Relaxed structures: Hf11AlN16

A second Al atom was put on Hf sites at different distances from the first, in Al-doped Hf3N4. All runs used one cell of 28 atoms, in which the atoms and the lattice relaxed.

Hf11AlN16 (P-4m2), spin-polarized, relaxed in PBEsol (VASP):
{"group": "P-4m2", "cell": {"a": 6.315, "c": 8.944}, "sites": [["Al", "1d", 0, 0, 0.5], ["Hf", "1b", 0.5, 0.5, 0], ["Hf", "2g", 0, 0.5, 0.7479], ["Hf", "4j", 0, 0.2479, 0.1289], ["Hf", "4k", 0.2463, 0.5, 0.3775], ["N", "4j", 0, 0.2358, 0.8837], ["N", "4j", 0, 0.2567, 0.3725], ["N", "4k", 0.234, 0.5, 0.1341], ["N", "4k", 0.2681, 0.5, 0.6174]]}

Hf5AlN8 (Pm), close pair, spin-polarized, relaxed in PBEsol (VASP):
{"group": "Pm", "cell": {"a": 6.24, "b": 6.308, "c": 8.879, "beta": 90.92}, "sites": [["Al", "1a", 0.2496, 0, 0.1264], ["Al", "1a", 0.9983, 0, 0.4975], ["Hf", "1a", 0.5004, 0, 0.7496], ["Hf", "1a", 0.7561, 0, 0.1306], ["Hf", "1b", 0.2462, 0.5, 0.6227], ["Hf", "1b", 0.5031, 0.5, 0.0034], ["Hf", "1b", 0.7524, 0.5, 0.6226], ["Hf", "1b", 0.9961, 0.5, 0.249], ["Hf", "2c", 0.0086, 0.2464, 0.8774], ["Hf", "2c", 0.4892, 0.2445, 0.3707], ["N", "1a", 0.2436, 0, 0.892], ["N", "1a", 0.2497, 0, 0.367], ["N", "1a", 0.7372, 0, 0.3735], ["N", "1a", 0.7693, 0, 0.8842], ["N", "1b", 0.2393, 0.5, 0.8658], ["N", "1b", 0.262, 0.5, 0.3822], ["N", "1b", 0.7262, 0.5, 0.3804], ["N", "1b", 0.7706, 0.5, 0.8682], ["N", "2c", 0.0004, 0.2555, 0.6277], ["N", "2c", 0.0104, 0.2303, 0.119], ["N", "2c", 0.4923, 0.2274, 0.1312], ["N", "2c", 0.499, 0.2674, 0.6165]]}

Hf5AlN8 (I-4m2), far pair, spin-polarized, relaxed in PBEsol (VASP):
{"group": "I-4m2", "cell": {"a": 6.27, "c": 8.922}, "sites": [["Al", "2b", 0, 0, 0.5], ["Hf", "2d", 0, 0.5, 0.75], ["Hf", "8i", 0, 0.2516, 0.1261], ["N", "8i", 0, 0.2339, 0.8841], ["N", "8i", 0, 0.2564, 0.3712]]}
